Relaxed structures: WMoS3Te

One point defect at a time was put into WMoS3Te: Mo-on-S antisite (site 3 of 3); Te vacancy. The perfect cell has 24 atoms. Its lattice was held, and the atoms relaxed.

WMoS3Te (P3m1), relaxed in rev-vdW-DF2 (VASP):
{"group": "P3m1", "cell": {"a": 3.254, "c": 12.805}, "sites": [["Mo", "1b", "1/3", "2/3", 0.7311], ["S", "1a", 0, 0, 0.6132], ["S", "1b", "1/3", "2/3", 0.1364], ["S", "1b", "1/3", "2/3", 0.3784], ["Te", "1a", 0, 0, 0.8836], ["W", "1a", 0, 0, 0.2573]]}

A neutral Mo-on-S antisite (site 3 of 3) in WMoS3Te (P3m1), 24-atom cell, spin-polarized, relaxed in rev-vdW-DF2 (VASP):
{"group": "P3m1", "cell": {"a": 6.507, "c": 12.805}, "sites": [["Mo", "1a", 0, 0, 0.1024], ["Mo", "1a", 0, 0, 0.7356], ["Mo", "3d", 0.0013, 0.5006, 0.737], ["S", "1a", 0, 0, 0.3759], ["S", "1b", "1/3", "2/3", 0.6183], ["S", "3d", 0.0014, 0.5007, 0.3748], ["S", "3d", 0.0043, 0.5021, 0.1331], ["S", "3d", 0.3341, 0.167, 0.6187], ["Te", "1b", "1/3", "2/3", 0.8904], ["Te", "3d", 0.3315, 0.1658, 0.8897], ["W", "1b", "1/3", "2/3", 0.2547], ["W", "3d", 0.3269, 0.1634, 0.2543]]}

A neutral Te vacancy in WMoS3Te (P3m1), 24-atom cell, relaxed in rev-vdW-DF2 (VASP):
{"group": "P3m1", "cell": {"a": 6.507, "c": 12.805}, "sites": [["Mo", "1c", "2/3", "1/3", 0.7307], ["Mo", "3d", 0.1586, 0.3172, 0.7316], ["S", "1a", 0, 0, 0.6089], ["S", "1c", "2/3", "1/3", 0.1358], ["S", "1c", "2/3", "1/3", 0.3778], ["S", "3d", 0.008, 0.504, 0.6157], ["S", "3d", 0.1663, 0.3326, 0.1356], ["S", "3d", 0.1668, 0.3336, 0.3777], ["Te", "3d", 0.5008, 0.0016, 0.8837], ["W", "1a", 0, 0, 0.2569], ["W", "3d", 0.0001, 0.5001, 0.2565]]}
